Relaxed structures: CdZnSSe

Biaxial strain was applied to CdZnSSe in the (0001) plane. Positive strain is tensile. Indices refer to the conventional cell of the ordered crystal (R3m). The atoms and the rest of the lattice relaxed, so that the only stress is the imposed one.

CdZnSSe (R3m), -1% biaxial strain in the (0001) plane, relaxed in PBEsol:
{"group": "R3m", "cell": {"a": 3.976, "c": 20.274}, "sites": [["Cd", "3a", 0, 0, 0.0067], ["S", "3a", 0, 0, 0.1301], ["Se", "3a", 0, 0, 0.6165], ["Zn", "3a", 0, 0, 0.4967]]}

CdZnSSe (R3m), -0.5% biaxial strain in the (0001) plane, relaxed in PBEsol:
{"group": "R3m", "cell": {"a": 3.996, "c": 20.2}, "sites": [["Cd", "3a", 0, 0, 0.0064], ["S", "3a", 0, 0, 0.1303], ["Se", "3a", 0, 0, 0.6168], ["Zn", "3a", 0, 0, 0.4965]]}

CdZnSSe (R3m), +0.5% biaxial strain in the (0001) plane, relaxed in PBEsol:
{"group": "R3m", "cell": {"a": 4.036, "c": 20.053}, "sites": [["Cd", "3a", 0, 0, 0.9943], ["S", "3a", 0, 0, 0.8693], ["Se", "3a", 0, 0, 0.3826], ["Zn", "3a", 0, 0, 0.5038]]}

CdZnSSe (R3m), +1% biaxial strain in the (0001) plane, relaxed in PBEsol:
{"group": "R3m", "cell": {"a": 4.056, "c": 19.98}, "sites": [["Cd", "3a", 0, 0, 0.9947], ["S", "3a", 0, 0, 0.8691], ["Se", "3a", 0, 0, 0.3823], ["Zn", "3a", 0, 0, 0.504]]}

CdZnSSe (R3m), +1% biaxial strain in the (0001) plane, other dimensions held, relaxed in PBEsol:
{"group": "R3m", "cell": {"a": 4.056, "c": 20.126}, "sites": [["Cd", "3a", 0, 0, 0.9945], ["S", "3a", 0, 0, 0.8694], ["Se", "3a", 0, 0, 0.3824], ["Zn", "3a", 0, 0, 0.5037]]}
